Relaxed structures: Ta2NbSi6

Biaxial strain was applied to Ta2NbSi6 in the (100) plane. Positive strain is tensile. Indices refer to the conventional cell of the ordered crystal (C222). On the hexagonal axes of the simpler crystal in which Nb and Ta aren't told apart, (100) is of the type {11-20}. The atoms and the rest of the lattice relaxed, so that the only stress is the imposed one.

Ta2NbSi6 (C222), relaxed in revTPSS (VASP):
{"group": "C222", "cell": {"a": 4.762, "b": 8.249, "c": 6.564}, "sites": [["Nb", "2b", 0, 0.5, 0], ["Si", "4g", 0, 0.1595, 0], ["Si", "8l", 0.2385, 0.0792, 0.6669], ["Ta", "4k", 0.25, 0.25, 0.3346]]}

Ta2NbSi6 (C222), -1.6% biaxial strain in the (100) plane, relaxed in PBE (GPAW):
{"group": "C222", "cell": {"a": 4.843, "b": 8.202, "c": 6.501}, "sites": [["Nb", "2b", 0, 0.5, 0], ["Si", "4g", 0, 0.1591, 0], ["Si", "8l", 0.2381, 0.0795, 0.6678], ["Ta", "4k", 0.25, 0.25, 0.3336]]}

Ta2NbSi6 (C222), -0.8% biaxial strain in the (100) plane, relaxed in PBE (GPAW):
{"group": "C222", "cell": {"a": 4.826, "b": 8.269, "c": 6.554}, "sites": [["Nb", "2b", 0, 0.5, 0], ["Si", "4g", 0, 0.1591, 0], ["Si", "8l", 0.2386, 0.0793, 0.6676], ["Ta", "4k", 0.25, 0.25, 0.3341]]}

Ta2NbSi6 (C222), +0.8% biaxial strain in the (100) plane, relaxed in PBE (GPAW):
{"group": "C222", "cell": {"a": 4.794, "b": 8.402, "c": 6.659}, "sites": [["Nb", "2b", 0, 0.5, 0], ["Si", "4g", 0, 0.1593, 0], ["Si", "8l", 0.2396, 0.0789, 0.6672], ["Ta", "4k", 0.25, 0.25, 0.335]]}

Ta2NbSi6 (C222), +1.6% biaxial strain in the (100) plane, relaxed in PBE (GPAW):
{"group": "C222", "cell": {"a": 4.779, "b": 8.469, "c": 6.712}, "sites": [["Nb", "2b", 0, 0.5, 0], ["Si", "4g", 0, 0.1594, 0], ["Si", "8l", 0.2401, 0.0787, 0.667], ["Ta", "4k", 0.25, 0.25, 0.3355]]}

Ta2NbSi6 (C222), +1.6% biaxial strain in the (100) plane, relaxed in revTPSS (VASP):
{"group": "C222", "cell": {"a": 4.731, "b": 8.381, "c": 6.67}, "sites": [["Nb", "2b", 0, 0.5, 0], ["Si", "4g", 0, 0.1598, 0], ["Si", "8l", 0.2395, 0.0787, 0.6664], ["Ta", "4k", 0.25, 0.25, 0.3356]]}

Ta2NbSi6 (C222), +1.6% biaxial strain in the (100) plane, other dimensions held, relaxed in PBE (GPAW):
{"group": "C222", "cell": {"a": 4.81, "b": 8.469, "c": 6.712}, "sites": [["Nb", "2b", 0, 0.5, 0], ["Si", "4g", 0, 0.1593, 0], ["Si", "8l", 0.2398, 0.0788, 0.667], ["Ta", "4k", 0.25, 0.25, 0.3353]]}
